LaAuAl6 (P4/mmm)

This crystal was modelled from LaAuGa6 (P4/mmm) by replacing Ga by Al.

VASP relaxed the cell in r2SCAN, with PBE PAW potentials (Al, La, Au), a 450 eV cutoff, Gaussian smearing of 0.1 eV. That geometry also served for LDA (VASP). A copy was also relaxed with PBEsol (GPAW) and the machine-learned potential PET-OMAD-S.

Computing times, on virtual CPUs of a shared Intel Xeon server
Method | k-points | One run
r2SCAN (VASP) | 9×9×5 | not given
PBEsol (GPAW) | 9×9×5 | 2.3 min on 2 CPUs
LDA (VASP) | 9×9×5 | not given
r2SCAN-L (VASP) | 9×9×5 | not given
PET-OMAD-S | n/a | under 1 s on 1 CPU
One run is the wall time to compute the 8-atom cell from scratch, at fixed geometry with those k-points, plus any analysis of its bands, orbitals and charges, which differs between methods.

The density of states is a broadened average over interpolated bands, and can be 20% or more from the value at the Fermi level itself.

data_LaAuAl6
_symmetry_space_group_name_H-M 'P4/mmm'
_symmetry_Int_Tables_number 123
_cell_length_a 4.392
_cell_length_b 4.392
_cell_length_c 8.298
_cell_angle_alpha 90
_cell_angle_beta 90
_cell_angle_gamma 90
loop_
_atom_site_label
_atom_site_fract_x
_atom_site_fract_y
_atom_site_fract_z
Al1 0.5 0.5 0.1517
Al2 0 0.5 0.3285
La1 0 0 0
Au1 0 0 0.5

Property | r2SCAN | PBEsol | PET-OMAD-S | LDA
Formation energy (eV/atom) | −0.426 | −0.379 | −0.304 | n/a
Volume per atom (Å³) | 20.01 | 19.86 | 19.67 | n/a
Bulk modulus (GPa) | n/a | n/a | 77 | n/a
Density of states within 0.4 eV of E_F (states/eV per atom) | 0.28 | 0.32 | n/a | 0.33

It has no band gap in r2SCAN.

At 0 K, PET-OMAD-S finds a vibration that is very soft or unstable.